Relaxed structures: TaSiC2

Hydrostatic pressure was applied to TaSiC2. The atoms and the lattice relaxed at each pressure.

TaSiC2 (P63mc), at 3 GPa, relaxed in PBE:
{"group": "P6_3mc", "cell": {"a": 3.195, "c": 11.073}, "sites": [["C", "2a", 0, 0, 0.0142], ["C", "2b", "1/3", "2/3", 0.2388], ["Si", "2a", 0, 0, 0.1888], ["Ta", "2b", "1/3", "2/3", 0.4341]]}

TaSiC2 (P63mc), at 6 GPa, relaxed in PBE:
{"group": "P6_3mc", "cell": {"a": 3.18, "c": 11.024}, "sites": [["C", "2a", 0, 0, 0.0145], ["C", "2b", "1/3", "2/3", 0.2386], ["Si", "2a", 0, 0, 0.1889], ["Ta", "2b", "1/3", "2/3", 0.4339]]}

TaSiC2 (P63mc), at 9 GPa, relaxed in PBE:
{"group": "P6_3mc", "cell": {"a": 3.166, "c": 10.977}, "sites": [["C", "2a", 0, 0, 0.0148], ["C", "2b", "1/3", "2/3", 0.2384], ["Si", "2a", 0, 0, 0.189], ["Ta", "2b", "1/3", "2/3", 0.4337]]}

TaSiC2 (P63mc), at 12 GPa, relaxed in PBE:
{"group": "P6_3mc", "cell": {"a": 3.153, "c": 10.934}, "sites": [["C", "2a", 0, 0, 0.0151], ["C", "2b", "1/3", "2/3", 0.2382], ["Si", "2a", 0, 0, 0.1891], ["Ta", "2b", "1/3", "2/3", 0.4335]]}
